Relaxed structures from a DFT study of P on O's site in ZrO2 (Pca21)

They can include metastable forms and reference structures, such as a clean host or a free molecule. Learned potentials proposed many of the starting structures, and made any amorphous part.

A periodic cell (O63PZr32, charge +5), relaxed in HSE06:
96
Lattice="10.5722 0 0 5.2861 -10.1442 0 5.2861 0 -10.1948" pbc="T T T"
Zr 16.044 -8.969 -10.177
Zr 18.656 -6.253 -10.191
Zr 13.332 -1.244 -10.186
Zr 8.082 -1.117 -10.14
O 11.939 -5.646 -8.951
O 14.619 -4.937 -8.978
O 19.885 -9.98 -8.902
P 12.105 -7.237 -8.882
O 17.297 -5.222 -8.903
O 9.313 -4.854 -8.886
O 11.987 -0.199 -8.905
O 6.662 -0.004 -8.883
O 14.682 -9.971 -8.837
O 16.557 -7.907 -8.405
O 8.751 -7.362 -8.418
O 13.597 -7.348 -8.381
O 11.304 -3.025 -8.416
O 6.024 -2.828 -8.391
O 13.908 -2.212 -8.36
O 8.627 -2.142 -8.36
Zr 18.289 -8.987 -7.613
Zr 15.755 -6.223 -7.602
Zr 7.731 -3.831 -7.63
Zr 10.46 -1.286 -7.626
Zr 5.085 -1.194 -7.639
Zr 13.064 -3.829 -7.54
Zr 13.186 -9.257 -7.403
Zr 10.123 -6.143 -7.431
O 9.158 -9.964 -6.362
O 6.428 -5.26 -6.358
O 11.715 -5.237 -6.391
O 14.394 -4.964 -6.386
O 11.781 -0.193 -6.357
O 14.491 -10.135 -6.255
O 9.001 -4.931 -6.314
O 6.535 -0.27 -6.337
O 15.052 -7.411 -5.982
O 12.409 -7.972 -5.949
O 9.84 -2.312 -5.868
O 4.537 -2.231 -5.881
O 7.17 -7.955 -5.821
O 9.768 -7.299 -5.766
O 7.195 -2.925 -5.779
O 12.494 -2.867 -5.847
Zr 10.745 -8.993 -5.095
Zr 13.364 -6.316 -5.117
Zr 5.404 -3.884 -5.084
Zr 13.39 -1.192 -5.101
Zr 16.019 -8.982 -5.046
Zr 8.009 -6.313 -4.971
Zr 10.731 -3.895 -5.038
Zr 8.099 -1.304 -4.99
O 14.678 -10.002 -3.767
O 9.346 -9.945 -3.802
O 12.034 -5.263 -3.835
O 6.663 -5.237 -3.823
O 9.363 -4.947 -3.85
O 14.63 -4.921 -3.831
O 6.713 -0.176 -3.808
O 12.023 -0.205 -3.823
O 11.315 -7.931 -3.353
O 13.981 -7.332 -3.386
O 6.074 -7.939 -3.258
O 11.32 -2.886 -3.281
O 6.019 -2.833 -3.295
O 3.397 -2.202 -3.312
O 8.704 -2.223 -3.244
O 8.62 -7.229 -3.117
Zr 7.818 -9.035 -2.633
Zr 13.041 -8.959 -2.559
Zr 5.107 -6.271 -2.561
Zr 10.518 -6.239 -2.613
Zr 7.719 -3.863 -2.618
Zr 13.089 -3.882 -2.567
Zr 5.122 -1.177 -2.533
Zr 10.45 -1.211 -2.526
O 9.325 -4.67 -1.405
O 14.365 -10.005 -1.273
O 6.588 -5.253 -1.305
O 11.853 -5.233 -1.274
O 3.897 -4.906 -1.268
O 6.477 -0.185 -1.256
O 1.207 -0.021 -1.283
O 9.109 -9.908 -1.22
O 12.459 -7.925 -0.769
O 4.516 -7.327 -0.796
O 1.948 -2.785 -0.768
O 9.835 -7.211 -0.737
O 7.213 -2.93 -0.73
O 4.559 -2.179 -0.718
O 9.909 -2.099 -0.651
Zr 8.378 -5.952 -0.281
O 7.018 -7.716 -0.178
Zr 5.202 -9.089 -0.092
Zr 5.391 -3.857 -0.059
Zr 10.847 -3.796 -0.019

A periodic cell (O63PZr32, charge +4, net moment 1 μB), relaxed in HSE06:
96
Lattice="10.5722 0 0 5.2861 -10.1442 0 5.2861 0 -10.1948" pbc="T T T"
O 14.683 -9.992 -8.971
O 11.887 -5.289 -8.963
O 9.181 -4.718 -8.991
O 6.613 -0.166 -9.002
O 19.919 -9.906 -8.921
O 17.229 -5.253 -8.932
O 14.583 -4.995 -8.92
O 12 -0.184 -8.931
O 16.475 -7.947 -8.377
O 8.605 -7.262 -8.433
O 5.943 -2.882 -8.379
O 11.264 -2.936 -8.376
O 13.907 -2.209 -8.406
O 8.559 -2.043 -8.296
O 13.576 -7.222 -8.108
Zr 13.17 -9.42 -7.686
Zr 10.035 -6.075 -7.707
Zr 13.078 -3.898 -7.692
Zr 7.683 -3.793 -7.679
Zr 5.057 -1.183 -7.659
Zr 18.288 -8.982 -7.639
Zr 15.775 -6.209 -7.581
Zr 10.468 -1.24 -7.644
P 12.187 -7.131 -7.297
O 12.121 -5.62 -6.509
O 9.112 -9.982 -6.385
O 6.563 -5.244 -6.381
O 9.184 -4.828 -6.361
O 14.543 -4.829 -6.354
O 6.505 -0.203 -6.402
O 11.806 -0.208 -6.383
O 14.499 -10.024 -6.317
O 12.564 -7.921 -5.954
O 9.86 -7.284 -5.91
O 12.484 -3.006 -5.867
O 7.213 -7.947 -5.838
O 15.187 -7.253 -5.782
O 7.218 -2.869 -5.825
O 4.559 -2.177 -5.833
O 9.895 -2.197 -5.797
Zr 10.644 -9.008 -5.092
Zr 16.051 -8.977 -5.075
Zr 8.095 -6.275 -5.059
Zr 5.492 -3.85 -5.099
Zr 13.363 -1.242 -5.111
Zr 10.72 -3.817 -4.988
Zr 8.111 -1.225 -5.048
Zr 13.588 -6.153 -4.947
O 12.046 -5.21 -3.86
O 6.695 -0.167 -3.864
O 9.34 -9.989 -3.847
O 14.631 -9.962 -3.811
O 6.742 -5.257 -3.823
O 9.386 -4.937 -3.811
O 14.717 -4.883 -3.781
O 12.009 -0.186 -3.845
O 11.301 -7.929 -3.383
O 8.652 -7.301 -3.286
O 6.023 -2.861 -3.283
O 11.29 -2.862 -3.276
O 3.35 -2.212 -3.295
O 8.667 -2.226 -3.301
O 6.008 -7.98 -3.23
O 13.965 -7.273 -3.24
Zr 7.769 -8.985 -2.551
Zr 13.016 -8.969 -2.583
Zr 7.764 -3.892 -2.56
Zr 5.12 -1.197 -2.563
Zr 10.397 -1.181 -2.569
Zr 5.158 -6.294 -2.5
Zr 10.414 -6.289 -2.548
Zr 13.063 -3.874 -2.525
O 9.139 -9.977 -1.296
O 14.423 -9.962 -1.298
O 6.523 -5.258 -1.29
O 11.757 -5.247 -1.296
O 3.854 -4.924 -1.295
O 9.133 -4.886 -1.285
O 1.217 -0.207 -1.326
O 6.506 -0.187 -1.305
O 12.448 -7.922 -0.801
O 9.787 -7.282 -0.711
O 1.905 -2.903 -0.715
O 7.19 -2.88 -0.737
O 4.536 -2.211 -0.748
O 9.841 -2.187 -0.74
O 7.158 -7.973 -0.627
O 4.57 -7.259 -0.65
Zr 5.369 -9.056 -0.144
Zr 8.036 -6.22 -0.088
Zr 13.3 -6.229 -0.07
Zr 2.802 -1.221 -0.066
Zr 10.744 -8.961 -0.037
Zr 5.439 -3.887 -0.04
Zr 10.685 -3.902 -0.01
Zr 8.071 -1.198 -0.027

A periodic cell (O63PZr32, charge +3), relaxed in HSE06:
96
Lattice="10.5722 0 0 5.2861 -10.1442 0 5.2861 0 -10.1948" pbc="T T T"
Zr 15.981 -3.926 -10.182
O 6.624 -0.282 -9.05
O 14.766 -10.058 -8.986
O 11.922 -5.255 -8.957
O 9.217 -4.681 -8.953
O 19.951 -9.91 -8.917
O 17.259 -5.257 -8.905
O 14.594 -5.03 -8.909
O 12.064 -0.15 -8.924
O 16.521 -7.918 -8.398
O 8.732 -7.216 -8.405
O 5.919 -2.913 -8.351
O 11.252 -2.908 -8.41
O 13.903 -2.215 -8.405
O 13.538 -7.377 -8.248
O 8.521 -1.981 -8.222
Zr 13.22 -9.598 -7.724
Zr 18.343 -8.92 -7.652
Zr 5.057 -1.198 -7.658
P 12.036 -7.543 -7.598
Zr 15.748 -6.227 -7.572
Zr 10.174 -5.911 -7.596
Zr 13.027 -3.897 -7.645
Zr 7.665 -3.782 -7.65
Zr 10.531 -1.245 -7.595
O 9.142 -9.952 -6.386
O 6.47 -5.214 -6.368
O 14.409 -4.873 -6.359
O 6.527 -0.256 -6.39
O 11.822 -0.136 -6.382
O 14.53 -10.038 -6.286
O 11.755 -5.168 -6.334
O 9.06 -4.809 -6.314
O 12.483 -7.877 -6.056
O 7.193 -7.898 -5.862
O 9.854 -7.264 -5.873
O 12.48 -2.813 -5.895
O 15.126 -7.261 -5.825
O 7.198 -2.88 -5.783
O 4.555 -2.182 -5.833
O 9.888 -2.219 -5.797
Zr 10.671 -8.986 -5.101
Zr 16.036 -8.949 -5.079
Zr 5.445 -3.847 -5.078
Zr 13.373 -1.181 -5.103
Zr 8.086 -6.27 -5.048
Zr 13.435 -6.169 -5.032
Zr 10.754 -3.856 -5.023
Zr 8.124 -1.25 -5.033
O 6.717 -0.16 -3.853
O 9.368 -9.958 -3.838
O 14.652 -9.974 -3.796
O 6.719 -5.255 -3.824
O 12.045 -5.23 -3.785
O 9.391 -4.926 -3.797
O 14.659 -4.897 -3.812
O 12.018 -0.16 -3.845
O 11.323 -7.917 -3.393
O 6.019 -7.958 -3.259
O 8.654 -7.285 -3.269
O 13.954 -7.292 -3.329
O 6.015 -2.873 -3.272
O 11.329 -2.865 -3.266
O 3.364 -2.195 -3.281
O 8.669 -2.229 -3.275
Zr 13.051 -8.965 -2.58
Zr 7.769 -3.908 -2.563
Zr 5.133 -1.185 -2.569
Zr 10.416 -1.205 -2.566
Zr 7.776 -8.971 -2.547
Zr 5.124 -6.29 -2.543
Zr 10.433 -6.276 -2.539
Zr 13.072 -3.878 -2.516
O 9.15 -9.977 -1.299
O 14.437 -9.981 -1.286
O 6.526 -5.283 -1.299
O 11.768 -5.255 -1.26
O 3.869 -4.938 -1.282
O 9.141 -4.89 -1.274
O 1.233 -0.215 -1.339
O 6.515 -0.186 -1.296
O 12.48 -7.919 -0.791
O 4.552 -2.228 -0.764
O 4.567 -7.302 -0.721
O 9.799 -7.292 -0.718
O 1.927 -2.924 -0.687
O 7.203 -2.888 -0.747
O 9.866 -2.201 -0.726
O 7.159 -7.985 -0.646
Zr 5.39 -9.074 -0.136
Zr 8.052 -6.234 -0.086
Zr 5.458 -3.9 -0.057
Zr 2.827 -1.245 -0.093
Zr 10.775 -8.96 -0.034
Zr 13.351 -6.241 -0.012
Zr 8.087 -1.211 -0.017

A periodic cell (O63PZr32, charge +2, net moment 1 μB), relaxed in HSE06:
96
Lattice="10.5722 0 0 5.2861 -10.1442 0 5.2861 0 -10.1948" pbc="T T T"
O 6.722 -0.065 -8.96
O 14.682 -9.989 -8.902
O 19.95 -9.859 -8.912
O 12.003 -5.268 -8.87
O 17.295 -5.293 -8.91
O 9.298 -4.895 -8.927
O 14.647 -4.907 -8.903
O 11.988 -0.236 -8.919
O 16.621 -7.931 -8.383
O 13.849 -7.322 -8.387
O 5.985 -2.86 -8.39
O 8.62 -2.18 -8.351
O 13.932 -2.148 -8.4
O 11.262 -2.944 -8.347
P 10.376 -8.304 -8.158
O 8.914 -7.457 -8.228
Zr 7.705 -3.864 -7.655
Zr 13.16 -9.059 -7.585
Zr 18.173 -9.069 -7.564
Zr 15.674 -6.257 -7.628
Zr 13.102 -3.84 -7.625
Zr 5.14 -1.183 -7.618
Zr 10.401 -1.249 -7.636
Zr 10.437 -5.885 -7.498
O 14.436 -9.995 -6.356
O 6.484 -5.26 -6.375
O 14.423 -4.91 -6.362
O 6.555 -0.255 -6.354
O 11.73 -0.169 -6.367
O 9.09 -10.011 -6.344
O 11.832 -5.143 -6.285
O 9.123 -4.797 -6.343
O 12.509 -7.941 -5.878
O 4.578 -2.224 -5.867
O 7.205 -7.951 -5.801
O 15.134 -7.291 -5.848
O 7.206 -2.9 -5.827
O 12.503 -2.821 -5.842
O 9.868 -2.178 -5.784
O 9.891 -7.112 -5.685
Zr 10.74 -8.914 -5.181
Zr 8.096 -6.259 -5.069
Zr 13.386 -6.262 -5.069
Zr 5.455 -3.892 -5.085
Zr 8.07 -1.221 -5.073
Zr 13.393 -1.202 -5.059
Zr 16.002 -8.951 -5.045
Zr 10.747 -3.82 -5.004
O 12.01 -0.176 -3.854
O 14.631 -9.983 -3.829
O 9.385 -9.946 -3.827
O 6.715 -5.263 -3.803
O 12.024 -5.236 -3.786
O 9.36 -4.879 -3.792
O 14.658 -4.901 -3.815
O 6.711 -0.166 -3.83
O 11.302 -7.932 -3.315
O 8.628 -7.256 -3.253
O 13.949 -7.286 -3.311
O 6.023 -2.869 -3.285
O 11.327 -2.869 -3.252
O 3.389 -2.199 -3.278
O 8.657 -2.229 -3.274
O 5.988 -7.994 -3.22
Zr 7.823 -8.987 -2.588
Zr 13.025 -8.952 -2.579
Zr 5.131 -6.262 -2.552
Zr 10.408 -6.272 -2.56
Zr 5.146 -1.173 -2.563
Zr 10.395 -1.206 -2.583
Zr 7.768 -3.914 -2.541
Zr 13.084 -3.882 -2.531
O 1.298 -0.293 -1.357
O 9.166 -9.965 -1.266
O 14.426 -10.005 -1.32
O 11.804 -5.272 -1.265
O 3.865 -4.902 -1.277
O 9.149 -4.898 -1.254
O 6.511 -0.176 -1.276
O 6.497 -5.257 -1.247
O 7.202 -7.954 -0.758
O 4.519 -7.272 -0.779
O 12.503 -7.946 -0.729
O 9.856 -7.281 -0.725
O 1.95 -2.917 -0.69
O 7.207 -2.88 -0.721
O 4.577 -2.206 -0.726
O 9.863 -2.202 -0.736
Zr 5.467 -9.013 -0.339
Zr 13.347 -6.225 -0.072
Zr 10.74 -8.969 -0.009
Zr 8.099 -6.273 0.001
Zr 5.447 -3.885 -0.007
Zr 10.732 -3.895 -0.01
Zr 2.82 -1.195 -0.005
Zr 8.083 -1.22 -0.035

A periodic cell (O63PZr32, charge +1), relaxed in HSE06:
96
Lattice="10.5722 0 0 5.2861 -10.1442 0 5.2861 0 -10.1948" pbc="T T T"
Zr 13.369 -6.272 -10.189
Zr 18.624 -6.248 -10.191
O 6.779 -0.263 -8.999
O 14.75 -10.036 -8.915
O 11.942 -5.265 -8.899
O 17.215 -5.233 -8.949
O 14.587 -4.884 -8.915
O 9.285 -4.78 -8.943
O 12.169 -0.089 -8.949
O 9.651 -9.471 -8.719
O 11.339 -2.841 -8.454
O 16.514 -7.945 -8.352
O 13.829 -7.325 -8.383
O 5.972 -2.878 -8.365
O 13.971 -2.068 -8.415
O 8.477 -7.07 -8.283
O 8.653 -2.186 -8.333
P 10.774 -8.378 -8.003
Zr 7.696 -3.855 -7.663
Zr 13.059 -3.846 -7.658
Zr 13.186 -9.128 -7.645
Zr 18.287 -8.854 -7.585
Zr 15.65 -6.246 -7.638
Zr 10.28 -5.987 -7.576
Zr 5.194 -1.191 -7.596
Zr 10.463 -1.227 -7.605
O 9.137 -9.978 -6.367
O 6.463 -5.259 -6.386
O 11.772 -5.177 -6.367
O 14.391 -4.901 -6.377
O 11.777 -0.129 -6.396
O 14.478 -10.004 -6.321
O 9.099 -4.806 -6.345
O 6.621 -0.335 -6.324
O 12.492 -2.819 -5.896
O 4.586 -2.217 -5.863
O 12.556 -7.973 -5.849
O 7.208 -7.947 -5.755
O 15.153 -7.269 -5.825
O 7.222 -2.926 -5.797
O 9.884 -2.2 -5.803
O 9.859 -7.118 -5.641
Zr 10.781 -8.915 -5.197
Zr 16.007 -8.967 -5.062
Zr 13.373 -6.276 -5.1
Zr 8.084 -6.242 -5.066
Zr 5.442 -3.9 -5.094
Zr 8.099 -1.233 -5.063
Zr 13.393 -1.169 -5.117
Zr 10.75 -3.871 -5.048
O 9.385 -9.943 -3.856
O 12.016 -0.184 -3.876
O 14.646 -9.99 -3.784
O 6.689 -5.274 -3.815
O 12.018 -5.242 -3.826
O 9.35 -4.875 -3.803
O 14.642 -4.906 -3.825
O 6.719 -0.164 -3.826
O 11.302 -7.942 -3.304
O 13.939 -7.294 -3.306
O 6.015 -2.878 -3.296
O 11.317 -2.879 -3.28
O 3.372 -2.199 -3.312
O 5.98 -8.008 -3.199
O 8.614 -7.237 -3.223
O 8.649 -2.227 -3.249
Zr 7.83 -8.993 -2.613
Zr 13.037 -8.962 -2.557
Zr 5.105 -6.273 -2.558
Zr 10.406 -6.28 -2.558
Zr 7.762 -3.933 -2.57
Zr 5.135 -1.173 -2.593
Zr 10.41 -1.226 -2.567
Zr 13.077 -3.893 -2.549
O 1.287 -0.25 -1.379
O 9.172 -9.967 -1.283
O 6.498 -5.274 -1.274
O 11.782 -5.256 -1.293
O 3.857 -4.918 -1.282
O 9.137 -4.899 -1.26
O 6.502 -0.2 -1.285
O 14.429 -9.996 -1.223
O 7.244 -7.968 -0.761
O 4.545 -7.278 -0.75
O 7.212 -2.91 -0.762
O 4.591 -2.232 -0.779
O 12.496 -7.939 -0.743
O 9.868 -7.265 -0.709
O 1.939 -2.91 -0.717
O 9.868 -2.193 -0.727
Zr 5.529 -8.977 -0.286
Zr 8.041 -1.274 -0.062
Zr 10.767 -8.96 -0.004
Zr 5.439 -3.913 -0.041
Zr 10.723 -3.913 -0.022
Zr 2.858 -1.231 -0.027

A periodic cell (O63PZr32, net moment 1 μB), relaxed in HSE06:
96
Lattice="10.5722 0 0 5.2861 -10.1442 0 5.2861 0 -10.1948" pbc="T T T"
Zr 13.354 -6.293 -10.178
Zr 18.644 -6.258 -10.19
O 19.921 -9.956 -8.993
O 9.259 -4.754 -8.952
O 6.758 -0.243 -8.993
O 14.707 -10.017 -8.936
O 11.963 -5.243 -8.899
O 17.232 -5.247 -8.929
O 14.611 -4.918 -8.908
O 12.025 -0.178 -8.937
O 16.544 -7.962 -8.372
O 13.865 -7.326 -8.363
O 5.962 -2.865 -8.378
O 11.28 -2.905 -8.375
O 13.933 -2.183 -8.391
O 8.55 -7.144 -8.315
O 8.636 -2.157 -8.32
P 10.974 -8.125 -8.034
Zr 18.331 -8.927 -7.665
Zr 7.674 -3.83 -7.66
Zr 5.15 -1.125 -7.674
Zr 13.219 -9.132 -7.63
Zr 15.677 -6.26 -7.637
Zr 10.294 -5.875 -7.562
Zr 13.076 -3.864 -7.637
Zr 10.466 -1.218 -7.634
O 9.169 -9.951 -6.409
O 6.464 -5.246 -6.375
O 14.409 -4.906 -6.366
O 6.617 -0.308 -6.371
O 11.828 -0.157 -6.402
O 14.524 -10.009 -6.344
O 11.78 -5.179 -6.327
O 9.07 -4.777 -6.313
O 4.586 -2.192 -5.861
O 7.243 -7.95 -5.815
O 15.178 -7.269 -5.822
O 7.211 -2.903 -5.794
O 12.512 -2.836 -5.838
O 9.897 -2.187 -5.788
O 12.634 -8.03 -5.711
O 9.871 -7.106 -5.627
Zr 10.795 -8.892 -5.21
Zr 16.053 -8.966 -5.096
Zr 8.079 -6.253 -5.061
Zr 13.39 -6.271 -5.075
Zr 5.442 -3.874 -5.092
Zr 8.103 -1.215 -5.085
Zr 13.418 -1.164 -5.126
Zr 10.755 -3.846 -5.017
O 9.381 -9.932 -3.87
O 12.017 -0.183 -3.868
O 14.647 -9.969 -3.837
O 6.707 -5.248 -3.805
O 12.027 -5.243 -3.801
O 9.361 -4.871 -3.78
O 14.656 -4.899 -3.817
O 6.712 -0.173 -3.842
O 5.998 -7.978 -3.261
O 11.282 -7.944 -3.279
O 13.94 -7.264 -3.268
O 6.007 -2.87 -3.273
O 3.372 -2.19 -3.296
O 8.647 -2.217 -3.272
O 8.602 -7.236 -3.209
O 11.316 -2.88 -3.249
Zr 7.8 -8.981 -2.588
Zr 13.031 -8.955 -2.593
Zr 5.134 -1.157 -2.595
Zr 10.4 -1.199 -2.59
Zr 5.12 -6.271 -2.546
Zr 10.397 -6.271 -2.549
Zr 7.765 -3.905 -2.539
Zr 13.08 -3.89 -2.534
O 1.261 -0.251 -1.359
O 9.16 -9.967 -1.294
O 14.422 -9.998 -1.336
O 6.497 -5.269 -1.262
O 11.776 -5.259 -1.274
O 3.864 -4.915 -1.276
O 6.508 -0.185 -1.294
O 9.126 -4.907 -1.244
O 4.542 -7.294 -0.758
O 4.588 -2.208 -0.757
O 7.198 -7.982 -0.74
O 12.501 -7.956 -0.728
O 9.848 -7.275 -0.709
O 1.946 -2.916 -0.7
O 7.222 -2.89 -0.723
O 9.87 -2.198 -0.746
Zr 5.441 -9.032 -0.203
Zr 10.752 -8.967 -0.02
Zr 5.46 -3.881 -0.037
Zr 10.712 -3.909 -0.008
Zr 2.834 -1.218 -0.026
Zr 8.097 -1.191 -0.019

A periodic cell (O63PZr32, charge -1), relaxed in HSE06:
96
Lattice="10.5722 0 0 5.2861 -10.1442 0 5.2861 0 -10.1948" pbc="T T T"
Zr 13.356 -6.29 -10.179
Zr 18.635 -6.248 -10.187
O 19.855 -10.047 -9.047
O 9.279 -4.771 -8.951
O 6.773 -0.239 -8.993
O 14.703 -10.009 -8.944
O 11.973 -5.242 -8.906
O 17.227 -5.215 -8.937
O 14.622 -4.908 -8.914
O 12.014 -0.175 -8.936
O 16.554 -7.97 -8.371
O 13.931 -7.298 -8.377
O 11.287 -2.894 -8.382
O 5.979 -2.84 -8.375
O 13.938 -2.214 -8.398
O 8.467 -7.087 -8.324
O 8.649 -2.166 -8.337
P 10.939 -8.231 -7.936
Zr 18.383 -8.917 -7.677
Zr 7.697 -3.832 -7.661
Zr 5.155 -1.079 -7.678
Zr 13.225 -9.054 -7.632
Zr 15.699 -6.256 -7.65
Zr 10.319 -5.958 -7.573
Zr 13.08 -3.869 -7.647
Zr 10.465 -1.203 -7.646
O 9.132 -10.001 -6.394
O 6.48 -5.247 -6.378
O 14.423 -4.907 -6.373
O 6.632 -0.334 -6.355
O 11.83 -0.16 -6.405
O 14.531 -10.005 -6.35
O 11.79 -5.203 -6.331
O 9.094 -4.799 -6.328
O 4.59 -2.199 -5.85
O 7.263 -7.955 -5.818
O 15.185 -7.269 -5.83
O 7.231 -2.918 -5.787
O 12.512 -2.856 -5.839
O 9.898 -2.194 -5.8
O 12.658 -8.045 -5.651
O 9.882 -7.095 -5.581
Zr 10.793 -8.904 -5.226
Zr 16.06 -8.97 -5.113
Zr 13.397 -6.266 -5.074
Zr 8.083 -6.248 -5.064
Zr 5.449 -3.871 -5.1
Zr 8.11 -1.206 -5.097
Zr 13.404 -1.181 -5.121
Zr 10.75 -3.863 -5.041
O 9.374 -9.93 -3.871
O 12.011 -0.179 -3.863
O 14.649 -9.963 -3.846
O 6.708 -5.247 -3.805
O 12.023 -5.244 -3.804
O 9.358 -4.863 -3.783
O 14.657 -4.898 -3.822
O 6.707 -0.178 -3.84
O 5.994 -7.967 -3.274
O 11.273 -7.95 -3.261
O 6 -2.869 -3.273
O 11.309 -2.872 -3.268
O 3.366 -2.191 -3.287
O 8.639 -2.207 -3.269
O 13.938 -7.25 -3.247
O 8.59 -7.229 -3.195
Zr 7.784 -8.973 -2.578
Zr 13.027 -8.952 -2.601
Zr 10.392 -6.273 -2.552
Zr 5.128 -1.152 -2.599
Zr 10.397 -1.186 -2.586
Zr 5.12 -6.269 -2.541
Zr 7.761 -3.898 -2.541
Zr 13.066 -3.888 -2.536
O 9.154 -9.964 -1.298
O 14.415 -9.986 -1.346
O 6.489 -5.273 -1.264
O 11.762 -5.246 -1.277
O 3.857 -4.904 -1.281
O 1.244 -0.235 -1.345
O 6.502 -0.185 -1.294
O 9.117 -4.91 -1.248
O 4.592 -2.203 -0.757
O 9.86 -2.199 -0.764
O 7.196 -7.976 -0.734
O 12.505 -7.954 -0.729
O 4.551 -7.279 -0.727
O 9.853 -7.272 -0.711
O 1.941 -2.904 -0.712
O 7.217 -2.911 -0.729
Zr 5.422 -9.02 -0.137
Zr 10.756 -8.962 -0.014
Zr 5.453 -3.882 -0.029
Zr 10.705 -3.887 0
Zr 2.831 -1.206 -0.027
Zr 8.079 -1.192 -0.03

A periodic cell (O63PZr32, charge +5), relaxed in DD-RSH-CAM:
96
Lattice="10.5722 0 0 5.2861 -10.1442 0 5.2861 0 -10.1948" pbc="T T T"
Zr 16.041 -8.965 -10.165
Zr 18.651 -6.254 -10.18
Zr 13.33 -1.248 -10.173
Zr 8.08 -1.126 -10.125
O 14.65 -4.967 -8.98
O 11.97 -10.143 -8.882
O 19.905 -9.997 -8.895
P 12.104 -7.217 -8.866
O 11.969 -5.639 -8.925
O 17.316 -5.205 -8.893
O 9.331 -4.863 -8.881
O 12.004 -0.183 -8.9
O 14.694 -9.986 -8.825
O 16.559 -7.892 -8.422
O 8.752 -7.369 -8.434
O 13.583 -7.373 -8.381
O 11.323 -3.004 -8.439
O 6.043 -2.803 -8.42
O 8.65 -2.167 -8.389
O 13.925 -2.239 -8.388
Zr 18.291 -8.979 -7.603
Zr 15.759 -6.227 -7.581
Zr 7.731 -3.822 -7.621
Zr 10.461 -1.29 -7.614
Zr 5.085 -1.202 -7.631
Zr 13.059 -3.82 -7.516
Zr 13.186 -9.259 -7.394
Zr 10.106 -6.136 -7.414
O 9.136 -9.984 -6.355
O 11.678 -5.208 -6.377
O 14.359 -4.987 -6.383
O 11.762 -0.174 -6.354
O 6.394 -5.231 -6.347
O 8.958 -4.957 -6.308
O 6.511 -0.246 -6.336
O 9.186 -0.007 -6.243
O 15.045 -7.425 -5.987
O 12.407 -7.966 -5.945
O 12.471 -2.836 -5.87
O 4.511 -2.261 -5.913
O 9.821 -2.336 -5.895
O 17.724 -7.932 -5.849
O 9.755 -7.322 -5.783
O 7.173 -2.893 -5.811
Zr 10.746 -8.984 -5.085
Zr 13.361 -6.329 -5.1
Zr 5.402 -3.874 -5.07
Zr 13.393 -1.196 -5.092
Zr 16.017 -8.976 -5.038
Zr 8.008 -6.329 -4.951
Zr 10.723 -3.884 -5.02
Zr 8.091 -1.308 -4.979
O 9.367 -9.962 -3.79
O 14.702 -10.018 -3.754
O 6.689 -5.216 -3.81
O 12.056 -5.247 -3.823
O 9.392 -4.973 -3.846
O 14.653 -4.935 -3.821
O 6.738 -0.16 -3.801
O 12.048 -0.189 -3.823
O 11.339 -7.911 -3.371
O 14.002 -7.348 -3.398
O 6.099 -7.915 -3.279
O 11.346 -2.864 -3.302
O 6.047 -2.807 -3.327
O 8.734 -2.256 -3.281
O 3.423 -2.224 -3.34
O 8.647 -7.261 -3.154
Zr 7.83 -9.042 -2.631
Zr 5.113 -6.274 -2.551
Zr 10.529 -6.244 -2.604
Zr 7.721 -3.854 -2.599
Zr 13.098 -3.876 -2.555
Zr 13.046 -8.95 -2.543
Zr 5.134 -1.182 -2.522
Zr 10.453 -1.217 -2.516
O 9.309 -4.688 -1.399
O 14.35 -10.015 -1.258
O 6.583 -5.24 -1.287
O 11.841 -5.217 -1.265
O 3.887 -4.917 -1.259
O 6.46 -0.166 -1.25
O 1.186 0 -1.288
O 9.092 -9.928 -1.212
O 12.438 -7.904 -0.785
O 4.494 -7.346 -0.824
O 9.809 -7.233 -0.758
O 7.19 -2.896 -0.766
O 1.932 -2.766 -0.79
O 4.546 -2.201 -0.747
O 9.891 -2.121 -0.682
Zr 8.385 -5.96 -0.262
O 6.984 -7.687 -0.153
Zr 5.196 -9.086 -0.088
Zr 5.387 -3.853 -0.05
Zr 10.846 -3.793 -0.012
